Relaxed structures: BaTi4S8

One point defect at a time was put into BaTi4S8: Ti vacancy (site 1 of 2); Ba interstitial; O interstitial. The perfect cell has 26 atoms. Its lattice was held, and the atoms relaxed.

BaTi4S8 (R-3m), relaxed in PBEsol:
{"group": "R-3m", "cell": {"a": 6.756, "c": 22.64}, "sites": [["Ba", "3a", 0, 0, 0], ["S", "6c", 0, 0, 0.2295], ["S", "18h", 0.0041, 0.5021, 0.2302], ["Ti", "3b", 0, 0, 0.5], ["Ti", "9d", 0, 0.5, 0.5]]}

A neutral Ti vacancy (site 1 of 2) in BaTi4S8 (R-3m), 26-atom cell, relaxed in r2SCAN:
{"group": "R-3m", "cell": {"a": 6.884, "c": 45.719}, "sites": [["Ba", "6c", 0, 0, 0.2545], ["S", "6c", 0, 0, 0.1359], ["S", "6c", 0, 0, 0.3647], ["S", "18h", 0.0006, 0.5003, 0.3631], ["S", "18h", 0.002, 0.501, 0.1357], ["Ti", "3b", 0, 0, 0.5], ["Ti", "9d", 0, 0.5, 0.5], ["Ti", "9e", 0, 0.5, 0]]}

A neutral Ti vacancy (site 1 of 2) in BaTi4S8 (R-3m), 26-atom cell, relaxed in PBEsol:
{"group": "R-3m", "cell": {"a": 6.756, "c": 45.281}, "sites": [["Ba", "6c", 0, 0, 0.2456], ["S", "6c", 0, 0, 0.1349], ["S", "6c", 0, 0, 0.3647], ["S", "18h", 0.0025, 0.5012, 0.635], ["S", "18h", 0.0046, 0.5023, 0.1367], ["Ti", "3a", 0, 0, 0], ["Ti", "9d", 0, 0.5, 0.5], ["Ti", "9e", 0, 0.5, 0]]}

A neutral Ba interstitial in BaTi4S8 (R-3m), 26-atom cell, relaxed in r2SCAN:
{"group": "C2/m", "cell": {"a": 11.924, "b": 6.884, "c": 15.75, "beta": 104.62}, "sites": [["Ba", "2a", 0, 0, 0], ["Ba", "4i", 0.1672, 0.5, 0.5059], ["S", "4i", 0.0504, 0.5, 0.6539], ["S", "4i", 0.0524, 0, 0.6489], ["S", "4i", 0.2185, 0.5, 0.1581], ["S", "4i", 0.2191, 0, 0.1638], ["S", "8j", 0.0329, 0.2496, 0.8406], ["S", "8j", 0.1964, 0.2536, 0.3482], ["Ti", "4i", 0.0788, 0, 0.2554], ["Ti", "4i", 0.0838, 0.5, 0.2495], ["Ti", "8j", 0.167, 0.2411, 0.7468]]}

A neutral Ba interstitial in BaTi4S8 (R-3m), 26-atom cell, relaxed in PBEsol:
{"group": "C2/m", "cell": {"a": 11.702, "b": 6.756, "c": 15.589, "beta": 104.49}, "sites": [["Ba", "2a", 0, 0, 0], ["Ba", "4i", 0.1677, 0.5, 0.5068], ["S", "4i", 0.0496, 0.5, 0.6528], ["S", "4i", 0.0519, 0, 0.6473], ["S", "4i", 0.218, 0.5, 0.1564], ["S", "4i", 0.2187, 0, 0.1621], ["S", "8j", 0.0341, 0.2499, 0.8424], ["S", "8j", 0.1961, 0.2541, 0.3492], ["Ti", "4i", 0.0787, 0, 0.255], ["Ti", "4i", 0.0836, 0.5, 0.2495], ["Ti", "8j", 0.1672, 0.2415, 0.7465]]}

A neutral O interstitial in BaTi4S8 (R-3m), 26-atom cell, relaxed in r2SCAN:
27
Lattice="-6.8841 0 0 3.442 5.9618 0 3.442 1.9873 -15.2398" pbc="T T T"
S 1.739 6.773 -12.958
S 5.145 6.773 -12.958
S 0 3.805 -12.948
S 3.442 3.844 -12.945
Ti -1.721 2.811 -11.538
Ti 1.721 2.811 -11.538
Ti 0 5.791 -11.531
Ti 3.442 5.79 -11.525
S -3.442 1.819 -10.136
S 0 1.789 -10.13
S -1.732 4.802 -10.11
S 1.732 4.802 -10.11
Ba 0 3.701 -7.717
O 0 6.016 -6.699
S -1.736 3 -5.19
S 1.736 3 -5.19
S 0 6.014 -5.15
S 3.442 5.999 -5.181
Ti -3.442 2.005 -3.786
Ti 0 2.022 -3.768
Ti -1.731 5 -3.769
Ti 1.731 5 -3.769
S -5.151 1.039 -2.356
S -1.733 1.039 -2.356
S 0 4.005 -2.372
S -3.442 3.962 -2.348
Ba -3.442 5.888 -0.043

A neutral O interstitial in BaTi4S8 (R-3m), 26-atom cell, relaxed in PBEsol:
27
Lattice="-6.7563 0 0 3.3781 5.8511 0 3.3781 1.9504 -15.0935" pbc="T T T"
S 1.711 6.635 -12.858
S 5.045 6.635 -12.858
S 0 3.724 -12.849
S 3.378 3.771 -12.841
Ti -1.689 2.748 -11.426
Ti 1.689 2.748 -11.426
Ti 0 5.674 -11.421
Ti 3.378 5.675 -11.411
S 0 1.742 -10.004
S -3.378 1.775 -10.011
S -1.704 4.706 -9.986
S 1.704 4.706 -9.986
Ba 0 3.626 -7.642
O 0 5.938 -6.681
S -1.709 2.949 -5.163
S 1.709 2.949 -5.163
S 3.378 5.893 -5.156
S 0 5.915 -5.128
Ti -3.378 1.975 -3.745
Ti 0 1.991 -3.729
Ti -1.7 4.914 -3.731
Ti 1.7 4.914 -3.731
S -5.05 1.029 -2.304
S -1.706 1.029 -2.304
S -3.378 3.889 -2.302
S 0 3.939 -2.322
Ba -3.378 5.78 -0.04
